Relaxed structures: Sc2InN3

The amount of C in Sc2InN3 was varied, by putting it in place of one N atom (next to 1 In and 5 Sc) in cells of 24 and 12 atoms. In each cell the atoms and the lattice relaxed.

C substituting for N (next to 1 In and 5 Sc) in Sc2InN3 (C2/m), 8.33% C, relaxed in PBE (Quantum ESPRESSO):
24
Lattice="1.8728 3.2612 -5.262 1.8746 -3.2625 -5.2622 -6.5772 -1.6292 -5.2693" pbc="T T T"
In -1.009 -1.633 -13.127
C -2.876 -1.63 -11.823
N 0.018 0.013 -11.756
Sc -1.894 -3.27 -10.503
Sc -1.898 0.01 -10.499
N -3.799 -3.255 -9.279
N -0.942 -1.631 -9.276
N -3.801 -0.006 -9.281
N 1.929 -0.001 -9.252
In -2.857 -1.629 -7.895
In 0.029 -0.001 -7.895
N -4.753 -1.629 -6.555
N 0.972 -1.64 -6.536
N -1.85 -0.013 -6.494
N 0.966 1.64 -6.537
Sc -6.571 -1.629 -5.275
Sc -0.935 -1.636 -5.285
Sc 1.862 0 -5.266
Sc -0.938 1.637 -5.287
N -2.829 -1.631 -4
N 0.053 0 -3.984
Sc 0.928 -1.623 -2.644
In -1.861 0.002 -2.635
Sc 0.927 1.621 -2.644

C substituting for N (next to 1 In and 5 Sc) in Sc2InN3 (C2/m), 16.7% C, relaxed in PBE (Quantum ESPRESSO):
12
Lattice="0 -3.2663 0 1.8691 0 -5.2887 6.6078 -1.6331 5.3124" pbc="T T T"
N 2.777 -1.633 -4.054
In 3.693 -3.266 -2.608
C 1.838 -3.266 -1.307
N 4.766 -1.633 -1.207
Sc 5.66 -3.266 -0.02
Sc 2.831 -1.633 0.079
N 3.76 -3.266 1.289
N 6.646 -1.633 1.303
Sc 7.518 -3.266 2.622
In 4.747 -1.633 2.673
N 5.692 -3.266 4.026
Sc 6.607 -1.633 5.302
